Relaxed structures: In2Ga2AlP5

In In2Ga2AlP5, a fraction x of the P atoms was replaced by As. Every composition used one cell of 10 atoms with 5 of these sites, and the atoms and the lattice relaxed.

In2Ga2AlP5 (Imm2), relaxed in r2SCAN+D3(BJ):
{"group": "Imm2", "cell": {"a": 3.96, "b": 19.829, "c": 5.619}, "sites": [["Al", "2a", 0, 0, 0.9966], ["Ga", "4d", 0, 0.2011, 0.0025], ["In", "4d", 0, 0.3969, 0.0002], ["P", "2b", 0, 0.5, 0.2661], ["P", "4d", 0, 0.1001, 0.2238], ["P", "4d", 0, 0.2935, 0.2671]]}

In2Ga2AlAs2P3 (Cm), relaxed in r2SCAN:
{"group": "Cm", "cell": {"a": 20.945, "b": 4.042, "c": 5.726, "beta": 105.74}, "sites": [["Al", "2a", 0.0002, 0, 0.9947], ["As", "2a", 0.2075, 0.5, 0.4407], ["As", "2a", 0.4986, 0, 0.2333], ["Ga", "2a", 0.2008, 0, 0.1885], ["Ga", "2a", 0.302, 0.5, 0.806], ["In", "2a", 0.1028, 0.5, 0.6089], ["In", "2a", 0.394, 0, 0.4012], ["P", "2a", 0.1001, 0, 0.8741], ["P", "2a", 0.294, 0, 0.0272], ["P", "2a", 0.4001, 0.5, 0.6754]]}

In2Ga2AlAs2P3 (Cm), relaxed in PBEsol:
{"group": "Cm", "cell": {"a": 20.891, "b": 4.033, "c": 5.703, "beta": 105.72}, "sites": [["Al", "2a", 0.0002, 0, 0.994], ["As", "2a", 0.2076, 0.5, 0.4411], ["As", "2a", 0.4985, 0, 0.2339], ["Ga", "2a", 0.2008, 0, 0.1887], ["Ga", "2a", 0.3021, 0.5, 0.8071], ["In", "2a", 0.1028, 0.5, 0.6088], ["In", "2a", 0.3937, 0, 0.4011], ["P", "2a", 0.1003, 0, 0.8735], ["P", "2a", 0.294, 0, 0.0273], ["P", "2a", 0.4, 0.5, 0.6746]]}

In2Ga2AlAs3P2 (Cm), relaxed in r2SCAN:
{"group": "Cm", "cell": {"a": 21.171, "b": 4.058, "c": 5.767, "beta": 105.67}, "sites": [["Al", "2a", 0.4999, 0.5, 0.9875], ["As", "2a", 0.0999, 0, 0.3236], ["As", "2a", 0.2936, 0, 0.5593], ["As", "2a", 0.3998, 0.5, 0.124], ["Ga", "2a", 0.2013, 0, 0.1948], ["Ga", "2a", 0.2958, 0.5, 0.805], ["In", "2a", 0.1031, 0.5, 0.6096], ["In", "2a", 0.4002, 0, 0.4068], ["P", "2a", 0.0013, 0.5, 0.768], ["P", "2a", 0.2051, 0.5, 0.9714]]}

In2Ga2AlAs3P2 (Cm), relaxed in PBEsol:
{"group": "Cm", "cell": {"a": 21.121, "b": 4.05, "c": 5.746, "beta": 105.66}, "sites": [["Al", "2a", 0.4998, 0.5, 0.9872], ["As", "2a", 0.1, 0, 0.3242], ["As", "2a", 0.2937, 0, 0.5591], ["As", "2a", 0.3996, 0.5, 0.1243], ["Ga", "2a", 0.2013, 0, 0.1941], ["Ga", "2a", 0.2956, 0.5, 0.8046], ["In", "2a", 0.1032, 0.5, 0.61], ["In", "2a", 0.4004, 0, 0.4074], ["P", "2a", 0.0015, 0.5, 0.7677], ["P", "2a", 0.2049, 0.5, 0.9712]]}

In2Ga2AlAs3P2 (Cm), relaxed in r2SCAN+D3(BJ):
{"group": "Cm", "cell": {"a": 21.075, "b": 4.039, "c": 5.74, "beta": 105.67}, "sites": [["Al", "2a", 0.4999, 0.5, 0.9874], ["As", "2a", 0.0999, 0, 0.3234], ["As", "2a", 0.2935, 0, 0.5593], ["As", "2a", 0.3998, 0.5, 0.1238], ["Ga", "2a", 0.2013, 0, 0.1947], ["Ga", "2a", 0.2958, 0.5, 0.8049], ["In", "2a", 0.1032, 0.5, 0.6099], ["In", "2a", 0.4002, 0, 0.407], ["P", "2a", 0.0014, 0.5, 0.768], ["P", "2a", 0.2051, 0.5, 0.9717]]}

In2Ga2AlAs4P (Cm), relaxed in r2SCAN:
{"group": "Cm", "cell": {"a": 21.313, "b": 4.092, "c": 5.802, "beta": 105.67}, "sites": [["Al", "2a", 0.0002, 0, 0.001], ["As", "2a", 0.1015, 0, 0.8763], ["As", "2a", 0.2076, 0.5, 0.4417], ["As", "2a", 0.3988, 0.5, 0.6746], ["As", "2a", 0.4986, 0, 0.2332], ["Ga", "2a", 0.2042, 0, 0.1974], ["Ga", "2a", 0.2987, 0.5, 0.8076], ["In", "2a", 0.1027, 0.5, 0.5993], ["In", "2a", 0.394, 0, 0.3912], ["P", "2a", 0.2938, 0, 0.0277]]}

In2Ga2AlAs4P (Cm), relaxed in PBEsol:
{"group": "Cm", "cell": {"a": 21.268, "b": 4.085, "c": 5.782, "beta": 105.65}, "sites": [["Al", "2a", 0.0002, 0, 0.0005], ["As", "2a", 0.1018, 0, 0.8761], ["As", "2a", 0.2076, 0.5, 0.442], ["As", "2a", 0.3986, 0.5, 0.6739], ["As", "2a", 0.4985, 0, 0.2336], ["Ga", "2a", 0.2044, 0, 0.198], ["Ga", "2a", 0.2987, 0.5, 0.8086], ["In", "2a", 0.1027, 0.5, 0.5989], ["In", "2a", 0.3937, 0, 0.3907], ["P", "2a", 0.2939, 0, 0.0277]]}

In2Ga2AlAs5 (Imm2), relaxed in r2SCAN+D3(BJ):
{"group": "Imm2", "cell": {"a": 4.107, "b": 20.547, "c": 5.821}, "sites": [["Al", "2a", 0, 0, 0.0038], ["As", "2b", 0, 0.5, 0.7346], ["As", "4d", 0, 0.0999, 0.7747], ["As", "4d", 0, 0.2938, 0.7337], ["Ga", "4d", 0, 0.2009, 0.9974], ["In", "4d", 0, 0.397, 0.9999]]}
